Relaxed structures: Sc2Ni2In

Films of Sc2Ni2In with (100) faces were cut to different thicknesses. Each has the bulk's composition, and bare surfaces. Indices refer to the conventional cell of the ordered crystal (P4/mbm). The in-plane lattice was held at the bulk's, and all atoms relaxed.

The (100) surface of Sc2Ni2In (P4/mbm), 3.5 Å film, relaxed in PBEsol (VASP):
5
Lattice="7.0869 0 0 0 3.2861 0 0 0 15.4235" pbc="T T F"
Sc 6.137 1.643 6.529
Ni 1.069 0 7.095
In 3.543 0 7.712
Ni 6.018 0 8.328
Sc 0.95 1.643 8.895

The (100) surface of Sc2Ni2In (P4/mbm), 7.1 Å film, relaxed in PBEsol (VASP):
10
Lattice="7.0869 0 0 0 3.2861 0 0 0 18.9669" pbc="T T F"
Sc 6.021 1.643 6.667
Ni 0.937 0 6.933
In 3.491 0 7.674
Ni 6.121 0 8.544
Sc 1.148 1.643 8.928
Sc 4.691 1.643 10.039
Ni 2.577 0 10.423
In 7.034 0 11.293
Ni 4.48 0 12.034
Sc 2.477 1.643 12.3

The (100) surface of Sc2Ni2In (P4/mbm), 10.6 Å film, relaxed in PBEsol (VASP):
15
Lattice="7.0869 0 0 0 3.2861 0 0 0 22.5104" pbc="T T F"
Sc 6.12 1.643 6.657
Ni 1.026 0 6.944
In 3.585 0 7.682
Ni 6.185 0 8.525
Sc 1.207 1.643 8.952
Sc 4.765 1.643 10.082
Ni 2.69 0 10.35
In 0 0 11.255
Ni 4.397 0 12.161
Sc 2.322 1.643 12.428
Sc 5.88 1.643 13.558
Ni 0.902 0 13.985
In 3.502 0 14.828
Ni 6.061 0 15.566
Sc 0.967 1.643 15.853
